Relaxed structures: La2Sn2O7

In La2Sn2O7, one Sn atom in 8 was replaced by Na, Sc or Hf. All runs used one cell of 44 atoms, in which the atoms and the lattice relaxed.

Na substituting for Sn in La2Sn2O7 (Fd-3m), 1 in 8, spin-polarized, relaxed in r2SCAN:
{"group": "P2/m", "cell": {"a": 7.619, "b": 7.636, "c": 10.784, "beta": 90.28}, "sites": [["La", "1a", 0, 0, 0], ["La", "1d", 0.5, 0, 0], ["La", "1f", 0, 0.5, 0.5], ["La", "1h", 0.5, 0.5, 0.5], ["La", "4o", 0.2492, 0.2495, 0.7495], ["Na", "1g", 0.5, 0, 0.5], ["O", "2m", 0.2292, 0, 0.6016], ["O", "2m", 0.2494, 0, 0.8783], ["O", "2m", 0.2533, 0, 0.1724], ["O", "2n", 0.2416, 0.5, 0.3262], ["O", "2n", 0.2446, 0.5, 0.6255], ["O", "2n", 0.2493, 0.5, 0.9223], ["O", "4o", 0.0469, 0.2943, 0.124], ["O", "4o", 0.0572, 0.2057, 0.3787], ["O", "4o", 0.4536, 0.2946, 0.1217], ["O", "4o", 0.4674, 0.2337, 0.3638], ["Sn", "1b", 0, 0.5, 0], ["Sn", "1c", 0, 0, 0.5], ["Sn", "1e", 0.5, 0.5, 0], ["Sn", "4o", 0.2506, 0.2503, 0.2477]]}

Na substituting for Sn in La2Sn2O7 (Fd-3m), 1 in 8, spin-polarized, relaxed in PBEsol:
{"group": "P2/m", "cell": {"a": 7.585, "b": 7.617, "c": 10.745, "beta": 90.44}, "sites": [["La", "1a", 0, 0, 0], ["La", "1d", 0.5, 0, 0], ["La", "1f", 0, 0.5, 0.5], ["La", "1h", 0.5, 0.5, 0.5], ["La", "4o", 0.2489, 0.2495, 0.7494], ["Na", "1g", 0.5, 0, 0.5], ["O", "2m", 0.2291, 0, 0.6039], ["O", "2m", 0.249, 0, 0.8782], ["O", "2m", 0.2538, 0, 0.1705], ["O", "2n", 0.2406, 0.5, 0.3291], ["O", "2n", 0.2447, 0.5, 0.6257], ["O", "2n", 0.249, 0.5, 0.92], ["O", "4o", 0.0458, 0.2923, 0.124], ["O", "4o", 0.0553, 0.2081, 0.3788], ["O", "4o", 0.4563, 0.2922, 0.1214], ["O", "4o", 0.4701, 0.2354, 0.3643], ["Sn", "1b", 0, 0.5, 0], ["Sn", "1c", 0, 0, 0.5], ["Sn", "1e", 0.5, 0.5, 0], ["Sn", "4o", 0.252, 0.2501, 0.2482]]}

Sc substituting for Sn in La2Sn2O7 (Fd-3m), 1 in 8, spin-polarized, relaxed in r2SCAN:
{"group": "P2/m", "cell": {"a": 7.588, "b": 7.59, "c": 10.732, "beta": 90.03}, "sites": [["La", "1a", 0, 0, 0], ["La", "1d", 0.5, 0, 0], ["La", "1f", 0, 0.5, 0.5], ["La", "1h", 0.5, 0.5, 0.5], ["La", "4o", 0.2517, 0.2482, 0.7477], ["O", "2m", 0.2458, 0, 0.5828], ["O", "2m", 0.2501, 0, 0.8754], ["O", "2m", 0.2505, 0, 0.1703], ["O", "2n", 0.2469, 0.5, 0.3296], ["O", "2n", 0.2491, 0.5, 0.6248], ["O", "2n", 0.2501, 0.5, 0.9202], ["O", "4o", 0.046, 0.2949, 0.1249], ["O", "4o", 0.0471, 0.206, 0.3757], ["O", "4o", 0.4544, 0.2948, 0.1238], ["O", "4o", 0.4567, 0.21, 0.3727], ["Sc", "1g", 0.5, 0, 0.5], ["Sn", "1b", 0, 0.5, 0], ["Sn", "1c", 0, 0, 0.5], ["Sn", "1e", 0.5, 0.5, 0], ["Sn", "4o", 0.2505, 0.2499, 0.2499]]}

Sc substituting for Sn in La2Sn2O7 (Fd-3m), 1 in 8, spin-polarized, relaxed in PBEsol:
{"group": "P2/m", "cell": {"a": 7.561, "b": 7.565, "c": 10.692, "beta": 90.04}, "sites": [["La", "1a", 0, 0, 0], ["La", "1d", 0.5, 0, 0], ["La", "1f", 0, 0.5, 0.5], ["La", "1h", 0.5, 0.5, 0.5], ["La", "4o", 0.2523, 0.2478, 0.7472], ["O", "2m", 0.2468, 0, 0.584], ["O", "2m", 0.2501, 0, 0.8752], ["O", "2m", 0.2505, 0, 0.1681], ["O", "2n", 0.247, 0.5, 0.332], ["O", "2n", 0.2493, 0.5, 0.6248], ["O", "2n", 0.2501, 0.5, 0.918], ["O", "4o", 0.0441, 0.2928, 0.1249], ["O", "4o", 0.0446, 0.2081, 0.3757], ["O", "4o", 0.4566, 0.2925, 0.1239], ["O", "4o", 0.4585, 0.2106, 0.3733], ["Sc", "1g", 0.5, 0, 0.5], ["Sn", "1b", 0, 0.5, 0], ["Sn", "1c", 0, 0, 0.5], ["Sn", "1e", 0.5, 0.5, 0], ["Sn", "4o", 0.2508, 0.2499, 0.2503]]}

Hf substituting for Sn in La2Sn2O7 (Fd-3m), 1 in 8, relaxed in r2SCAN:
{"group": "P2/m", "cell": {"a": 7.595, "b": 7.586, "c": 10.734, "beta": 90.09}, "sites": [["Hf", "1d", 0.5, 0, 0], ["La", "1b", 0, 0.5, 0], ["La", "1c", 0, 0, 0.5], ["La", "1e", 0.5, 0.5, 0], ["La", "1g", 0.5, 0, 0.5], ["La", "4o", 0.2505, 0.2498, 0.7503], ["O", "2m", 0.2487, 0, 0.9204], ["O", "2m", 0.2499, 0, 0.3298], ["O", "2m", 0.2502, 0, 0.6252], ["O", "2n", 0.2484, 0.5, 0.1704], ["O", "2n", 0.2501, 0.5, 0.5801], ["O", "2n", 0.2503, 0.5, 0.8752], ["O", "4o", 0.0445, 0.2951, 0.3751], ["O", "4o", 0.0458, 0.2052, 0.1248], ["O", "4o", 0.4535, 0.2054, 0.1258], ["O", "4o", 0.4544, 0.295, 0.3755], ["Sn", "1a", 0, 0, 0], ["Sn", "1f", 0, 0.5, 0.5], ["Sn", "1h", 0.5, 0.5, 0.5], ["Sn", "4o", 0.2495, 0.2508, 0.2506]]}

Hf substituting for Sn in La2Sn2O7 (Fd-3m), 1 in 8, relaxed in PBEsol:
{"group": "P2/m", "cell": {"a": 7.57, "b": 7.559, "c": 10.698, "beta": 90.11}, "sites": [["Hf", "1d", 0.5, 0, 0], ["La", "1b", 0, 0.5, 0], ["La", "1c", 0, 0, 0.5], ["La", "1e", 0.5, 0.5, 0], ["La", "1g", 0.5, 0, 0.5], ["La", "4o", 0.2509, 0.2495, 0.7506], ["O", "2m", 0.2493, 0, 0.919], ["O", "2m", 0.2498, 0, 0.3319], ["O", "2m", 0.2503, 0, 0.6252], ["O", "2n", 0.2486, 0.5, 0.1681], ["O", "2n", 0.2502, 0.5, 0.5822], ["O", "2n", 0.2504, 0.5, 0.8752], ["O", "4o", 0.0423, 0.293, 0.375], ["O", "4o", 0.0434, 0.2073, 0.1247], ["O", "4o", 0.4551, 0.2065, 0.1254], ["O", "4o", 0.4565, 0.2929, 0.3754], ["Sn", "1a", 0, 0, 0], ["Sn", "1f", 0, 0.5, 0.5], ["Sn", "1h", 0.5, 0.5, 0.5], ["Sn", "4o", 0.2495, 0.2508, 0.2505]]}
